Tetragonal CrPt9Ag2 from first principles

CrPt9Ag2 was modelled from CrPt9Cu2 (P4/mmm) by replacing Cu by Ag.

PBEsol: plane-wave DFT (VASP), gave the structure
HSE06: hybrid DFT (our DFT code), at the PBEsol geometry
MACE-MPA-0: machine-learned potential, relaxed for itself
MS1: meta-GGA DFT (VASP), at the PBEsol geometry

Computing times, on virtual CPUs of a shared AMD EPYC server
Method | k-points | One run
PBEsol (VASP) | 9×9×3 | not given
MS1 (VASP) | 9×9×3 | not given
r2SCAN (our DFT code) | 9×9×3 | 1.8 min on 1 CPU
HSE06 (our DFT code) | 9×9×3 | 78 s on 16 CPUs
HISS (our DFT code) | 9×9×3 | 72 s on 16 CPUs
MACE-MPA-0 | n/a | under 1 s on 1 CPU
PBEsol+DMFT (w2dynamics) | 10×10×4 | not given
One run is the wall time to compute the 12-atom cell from scratch, at fixed geometry with those k-points, plus any analysis of its bands, orbitals and charges, which differs between methods. DMFT's k-points and times are for primitive cells, which can have fewer atoms, and one run covers its bands and all the iterations of its loop.

HSE06 tends to make a metal's bands too wide and its moments too large, so a GGA is often nearer to measurement. MS1 is a meta-GGA “made simple”, with one fitted parameter. The density of states is a broadened average over interpolated bands, and can be 20% or more from the value at the Fermi level itself. The spins were started parallel, and another order may lie lower.

The crystal is tetragonal, P4/mmm (No. 123), with a = 3.908 Å, c = 11.754 Å. Its sites are Cr 1a (0, 0, 0); Ag 2g (0, 0, 0.3305); Pt 1c (1/2, 1/2, 0), 2e (0, 1/2, 1/2), 2h (1/2, 1/2, 0.3303), 4i (0, 1/2, 0.1584).

Property | Method and value
Formation energy (eV/atom) | PBEsol gives −0.063, MACE-MPA-0 gives −0.061
Spin moment per atom (μB) | PBEsol gives 0.22, HSE06 gives 0.27, MS1 gives 0.25
Volume per atom (Å³) | PBEsol gives 14.96, MACE-MPA-0 gives 15.58
Bulk modulus (GPa) | MACE-MPA-0 gives 203
Density of states within 0.4 eV of E_F (states/eV per atom) | PBEsol gives 1.04, HSE06 gives 0.61, MS1 gives 0.89

It has no band gap in PBEsol, and the states at the Fermi level are mainly Pt d. It has none in HSE06 or HISS either. In Quantum ESPRESSO, PBEsol converged to another spin state. Dynamical mean-field theory (PBEsol+DMFT in w2dynamics; U = 4.5 eV and J = 0.7 eV on Cr d) describes the paramagnet at 600 K. Such results depend on U and J. The paramagnet is a metal whose carriers scatter off the localised d electrons of Cr, so no mass enhancement is given. It has unscreened d moments of up to 3.4 μB.

At 0 K, r2SCAN in our DFT code finds no imaginary vibration at the zone centre.